Computed properties of KGa3 (Fm-3m)

KGa3 was derived from KIn3 (Fm-3m) by replacing In by Ga.

Method
PBEsol: plane-wave DFT (GPAW), gave the structure
MACE-MPA-0: machine-learned potential, relaxed for itself

Computing times, on virtual CPUs of a shared server
Method | k-points | One run
PBEsol (GPAW) | 8×8×8 | 32 s on 2 CPUs
MACE-MPA-0 | n/a | under 1 s on 1 CPU
One run is the wall time to compute the 4-atom cell from scratch, at fixed geometry with those k-points, plus any analysis of its bands, orbitals and charges, which differs between methods.

A machine-learned potential finds that this structure, once disturbed, distorts and gains at least 207 meV per atom. The density of states is a broadened average over interpolated bands, and can be 20% or more from the value at the Fermi level itself.

Structure
The crystal is cubic, Fm-3m (No. 225), with a = 6.997 Å. Its sites are K 4a (0, 0, 0); Ga 8c (1/4, 1/4, 1/4), 4b (0, 0, 1/2).

Stability
At 0 K, PBEsol finds almost no stiffness against one strain, though PBEsol in the program Quantum ESPRESSO finds no imaginary vibration at the zone centre. In PBEsol it is unstable against its elements.

Properties
Property | Method and value
Formation energy (eV/atom) | PBEsol gives 0.120, MACE-MPA-0 gives 0.115
Volume per atom (Å³) | PBEsol gives 21.41, MACE-MPA-0 gives 23.15
Density of states within 0.4 eV of E_F (states/eV per atom) | PBEsol gives 0.29

It has no band gap in PBEsol, and the states at the Fermi level are mainly Ga p. With 11×11×11 k-points in place of 8×8×8, PBEsol gives a density of states within 0.4 eV of E_F of 0.32 states/eV per atom.

Experiment
A sample of this composition has been made, with a cell that fits I-4m2 (quoted by Belin and Rong, 1982).